Au9Ag2PdIn3 (P3m1)

Au9Ag2PdIn3 was derived from Au9Ag2CuIn3 (P3m1; itself made from Au3In2 by substitution) by replacing Cu by Pd.

GPAW relaxed the cell in PBE, with GPAW's PBE PAW data sets, plane waves to 600 eV, Gaussian smearing of 0.1 eV. A copy was also relaxed with the machine-learned potential MACE-MPA-0.

Computing times, on virtual CPUs of a shared server
Method | k-points | One run
PBE (GPAW) | 7×7×2 | 2.4 min on 8 CPUs
MACE-MPA-0 | n/a | under 1 s on 1 CPU
One run is the wall time to compute the 15-atom cell from scratch, at fixed geometry with those k-points, plus any analysis of its bands, orbitals and charges, which differs between methods.

A machine-learned potential finds that this structure, once disturbed, distorts and gains at least 62 meV per atom. The density of states is a broadened average over interpolated bands, and can be 20% or more from the value at the Fermi level itself.

The crystal is trigonal (P3m1). Its primitive cell in extended XYZ format, in Å:
15
Lattice="4.6093 0 0 -2.3046 3.9917 0 0 0 17.1395" pbc="T T T"
Pd 0 2.661 9.544
Ag 2.305 1.331 7.727
Ag 2.305 1.331 13.292
In 2.305 1.331 1.902
In 0 2.661 3.923
In 0 2.661 15.06
Au 2.305 1.331 4.754
Au 0 2.661 1.066
Au 0 0 17.132
Au 2.305 1.331 10.448
Au 0 2.661 6.821
Au 0 0 5.924
Au 2.305 1.331 16.071
Au 0 2.661 12.299
Au 0 0 11.155

Method | Formation energy (eV/atom) | Volume per atom (Å³) | Density of states within 0.4 eV of E_F (states/eV per atom)
PBE | −0.047 | 21.02 | 0.34
MACE-MPA-0 | −0.043 | 21.17 | n/a

It has no band gap in PBE.

At 0 K, MACE-MPA-0 finds a vibration that is very soft or unstable.